Relaxed structures: Br

Hydrostatic pressure was applied to Br. The atoms and the lattice relaxed at each pressure.

Br (Cmce), unstable to distortion according to a learned potential, relaxed in HSE06+D3 (VASP):
{"group": "Cmce", "cell": {"a": 7.322, "b": 4.422, "c": 8.784}, "sites": [["Br", "8f", 0, 0.1314, 0.1132]]}

Br (Cmce), unstable to distortion according to a learned potential, relaxed in LDA (our DFT code):
{"group": "Cmce", "cell": {"a": 6.654, "b": 3.924, "c": 8.416}, "sites": [["Br", "8f", 0, 0.1622, 0.1208]]}

Br (Cmce), at 1 GPa, relaxed in HSE06+D3 (VASP):
{"group": "Cmce", "cell": {"a": 6.845, "b": 4.275, "c": 8.627}, "sites": [["Br", "8f", 0, 0.1389, 0.1146]]}

Br (Cmce), at 1 GPa, relaxed in rVV10 (VASP):
{"group": "Cmce", "cell": {"a": 6.626, "b": 4.12, "c": 8.594}, "sites": [["Br", "8f", 0, 0.1602, 0.12]]}

Br (Cmce), at 1 GPa, relaxed in r2SCAN+D3(BJ) (our DFT code):
{"group": "Cmce", "cell": {"a": 6.602, "b": 4.118, "c": 8.602}, "sites": [["Br", "8f", 0, 0.1481, 0.1172]]}

Br (Cmce), at 1 GPa, relaxed in LDA (our DFT code):
{"group": "Cmce", "cell": {"a": 6.439, "b": 3.886, "c": 8.368}, "sites": [["Br", "8f", 0, 0.1653, 0.1211]]}

Br (Cmce), at 2 GPa, relaxed in HSE06+D3 (VASP):
{"group": "Cmce", "cell": {"a": 6.587, "b": 4.18, "c": 8.54}, "sites": [["Br", "8f", 0, 0.1434, 0.1155]]}

Br (Cmce), at 2 GPa, relaxed in rVV10 (VASP):
{"group": "Cmce", "cell": {"a": 6.475, "b": 4.074, "c": 8.544}, "sites": [["Br", "8f", 0, 0.1632, 0.1203]]}

Br (Cmce), at 2 GPa, relaxed in r2SCAN+D3(BJ) (our DFT code):
{"group": "Cmce", "cell": {"a": 6.438, "b": 4.06, "c": 8.536}, "sites": [["Br", "8f", 0, 0.1517, 0.1178]]}

Br (Cmce), at 2 GPa, relaxed in LDA (our DFT code):
{"group": "Cmce", "cell": {"a": 6.294, "b": 3.853, "c": 8.329}, "sites": [["Br", "8f", 0, 0.1679, 0.1213]]}

Br (Cmce), at 4 GPa, relaxed in HSE06+D3 (VASP):
{"group": "Cmce", "cell": {"a": 6.285, "b": 4.053, "c": 8.428}, "sites": [["Br", "8f", 0, 0.1494, 0.1167]]}

Br (Cmce), at 4 GPa, relaxed in rVV10 (VASP):
{"group": "Cmce", "cell": {"a": 6.265, "b": 4.001, "c": 8.467}, "sites": [["Br", "8f", 0, 0.1676, 0.1208]]}

Br (Cmce), at 4 GPa, relaxed in r2SCAN+D3(BJ) (our DFT code):
{"group": "Cmce", "cell": {"a": 6.22, "b": 3.972, "c": 8.439}, "sites": [["Br", "8f", 0, 0.1571, 0.1187]]}

Br (Cmce), at 4 GPa, relaxed in LDA (our DFT code):
{"group": "Cmce", "cell": {"a": 6.094, "b": 3.798, "c": 8.264}, "sites": [["Br", "8f", 0, 0.1721, 0.1216]]}
